Magnetic moments of Cr6ReO12 (R-3)

The starting structure is that of In6ReO12 (R-3), with In replaced by Cr.

VASP relaxed the atoms and the lattice in PBE+U, with PBE PAW potentials (O, Cr_pv, Re), a 520 eV cutoff, Gaussian smearing of 0.05 eV, U = 3.7 eV on Cr d and 4×4×4 k-points along the computed cell's own vectors. r2SCAN was run once at that geometry, with no U, from the same starting spins. Its potential for Cr has the 3p shell in the core. The spins are collinear and spin–orbit coupling is left out, so no moment has an orbital part. An atom's moment is the part within a sphere round it, so the atoms' moments needn't add up to the cell's. In a test, such moments on V to Ni lay typically 0.2 to 0.4 μB from measured ordered moments. In a test, a search of spin orders like the one below ended with antiparallel spins for three in four known antiferromagnets, and with parallel ones for seven in eight ferromagnets.

Computing times, on virtual CPUs of a shared Intel Xeon server
Method | k-points | Work | Runs | Total CPU time
PBE+U (VASP) | 4×4×4 | 1 cell of 19 atoms, relaxed | 4 | 50 min
r2SCAN (VASP) | 4×4×4 | 1 cell of 19 atoms, fixed geometry | 1 | 22 min
A total includes any relaxation, mostly from another method's geometry, and further runs for band edges, spin states, other properties or references, whose cells and meshes can differ.

The PBE+U formation energy is against the pure elements, each relaxed by the same method but with no U on Cr. It includes the fitted corrections of Wang et al. (2021) that the Materials Project uses: −0.687 eV for each O and −1.999 eV for each Cr. In a test on known compounds, such values lay typically 0.05 eV per atom from measured enthalpies, and over 0.18 in one case of ten. It doesn't show whether the crystal is stable against other compounds.

The crystal is trigonal (R-3). Its 19-atom cell in fractional coordinates:
a, b, c = 5.971, 5.971, 5.971 Å; α, β, γ = 100.46°, 100.46°, 100.46°
O 0.5816 0.1788 0.403
O 0.403 0.5816 0.1788
O 0.1788 0.403 0.5816
O 0.4184 0.8212 0.597
O 0.597 0.4184 0.8212
O 0.8212 0.597 0.4184
O 0.0586 0.7014 0.8709
O 0.2986 0.1291 0.9414
O 0.1291 0.9414 0.2986
O 0.9414 0.2986 0.1291
O 0.7014 0.8709 0.0586
O 0.8709 0.0586 0.7014
Cr 0.8552 0.3988 0.6552
Cr 0.6552 0.8552 0.3988
Cr 0.3988 0.6552 0.8552
Cr 0.1448 0.6012 0.3448
Cr 0.3448 0.1448 0.6012
Cr 0.6012 0.3448 0.1448
Re 0 0 0

Spin moments in μB, in the same order of atoms:
PBE+U: −0.08 −0.08 −0.08 −0.08 −0.08 −0.08 −0.01 −0.01 −0.01 −0.01 −0.01 −0.01 3.03 3.03 3.03 3.03 3.03 3.03 0.75
r2SCAN: −0.04 −0.04 −0.04 −0.04 −0.04 −0.04 0.00 0.00 0.00 0.00 0.00 0.00 2.96 2.96 2.96 2.96 2.96 2.96 0.90

Property | Method and value
Net spin moment of the 19-atom cell | PBE+U gives 19.00 μB, r2SCAN gives 19.00 μB
Formation energy | PBE+U gives −2.158 eV/atom
Volume | PBE+U gives 10.57 Å³ per atom

In PBE+U the state given has parallel spins, and a gap at the computed k-points. Its spins started with sizes of 4 μB on Cr and 1 μB on Re. The crystal was first relaxed from a start with parallel spins, and two other patterns of signs were then tried at that geometry. The first state is the one given. The nearest other had antiparallel spins that don't cancel, with a net moment of 1.00 μB for this cell, and lay 14 meV per atom of Cr or Re above it. An order that wasn't tried may lie lower. The relaxation kept the symmetry of the atoms and their starting spins. Any distortions of under 0.02 Å were then averaged out.